Hf5In3 (Cmmm)

Hf5In3 was derived from Zr5In3 (Cmmm) by replacing Zr by Hf.

Method
Structure relaxed by r2SCAN in a DFT program. Relaxed separately: the hybrid HSE06, PBEsol and the machine-learned potential PET-OMAD-S.

Computing times, on virtual CPUs of a shared Intel Xeon server
Method | k-points | One run
r2SCAN | 7×7×9 | 1.9 min on 4 CPUs
PBEsol | 7×7×9 | 2.8 min on 1 CPU
HSE12s | 6×6×7 | 3.1 min on 8 CPUs
HSE06 | 6×6×7 | 2.7 min on 8 CPUs
PET-OMAD-S | n/a | under 1 s on 1 CPU
One run is the wall time to compute the 8-atom cell from scratch, at fixed geometry with those k-points, plus any analysis of its bands, orbitals and charges, which differs between methods.

HSE06 tends to make a metal's bands too wide and its moments too large, so a GGA is often nearer to measurement. The density of states is a broadened average over interpolated bands, and can be 20% or more from the value at the Fermi level itself.

Structure
Orthorhombic, Cmmm (No. 65), with a = 8.721 Å, b = 9.003 Å, c = 4.407 Å
Hf 2a (0, 0, 0), 4e (1/4, 1/4, 0), 4j (0, 0.237, 1/2)
In 2b (0, 1/2, 0), 4h (0.252, 0, 1/2)

Stability
At 0 K, PET-OMAD-S finds no imaginary vibration in a supercell of 64 atoms.

Properties
Formation energy (eV/atom): r2SCAN gives −0.185, HSE06 gives −0.154, PBEsol gives −0.176, PET-OMAD-S gives −0.174
Volume per atom (Å³): r2SCAN gives 21.63, HSE06 gives 21.88, PBEsol gives 21.02, PET-OMAD-S gives 21.08
Bulk modulus (GPa): PBEsol gives 108, PET-OMAD-S gives 96
Density of states at E_F (states/eV per atom): r2SCAN gives 0.67, HSE06 gives 0.57, PBEsol gives 0.70
Shear modulus (GPa): PBEsol gives 53, PET-OMAD-S gives 44
Debye temperature from elasticity (K): PBEsol gives 250, PET-OMAD-S gives 229

It has no band gap in r2SCAN, and the states at the Fermi level are mainly Hf d. It has none in HSE12s or HSE06 either.